Monoclinic SnTiS2Te2 from first principles

SnTiS2Te2 was modelled from SnGeS2Te2 (Pm; itself made from SnSSe by substitution) by replacing Ge by Ti.

The geometry is from PBE+D3(BJ) (GPAW, 550 eV cutoff) under symmetry constraints.

Computing times, on virtual CPUs of a shared server
Method | k-points | One run
PBE+D3(BJ) (GPAW) | 6×10×6 | 4.6 min on 2 CPUs
One run is the wall time to compute the 6-atom cell from scratch, at fixed geometry with those k-points, plus any analysis of its bands, orbitals and charges, which differs between methods.

The cell's proportions changed by 30% as it relaxed. The density of states is a broadened average over interpolated bands, and can be 20% or more from the value at the Fermi level itself. The formation energy's elemental references include the S8 molecule.

Property | PBE+D3(BJ)
Formation energy (eV/atom) | −0.651
Volume per atom (Å³) | 25.06
Density of states at E_F (states/eV per atom) | 0.35

It has no band gap in PBE+D3(BJ), and the states at the Fermi level are mainly Ti d and Te p. Local-orbital optB88-vdW in the program CP2K disagrees on the volume per atom, giving 27.55 Å³.

The crystal is monoclinic (Pm). Its primitive cell in POSCAR format:
SnTiS2Te2
1.0
6.2275 0 -0.1372
0 3.6078 0
-0.1735 0 6.6953
S Ti Sn Te
2 1 1 2
Direct
0.7674 0 0.8229
0.755 0.5 0.3473
0.9438 0.5 0.6643
0.9873 0 0.1752
0.2824 0.5 0.9547
0.2641 0 0.5356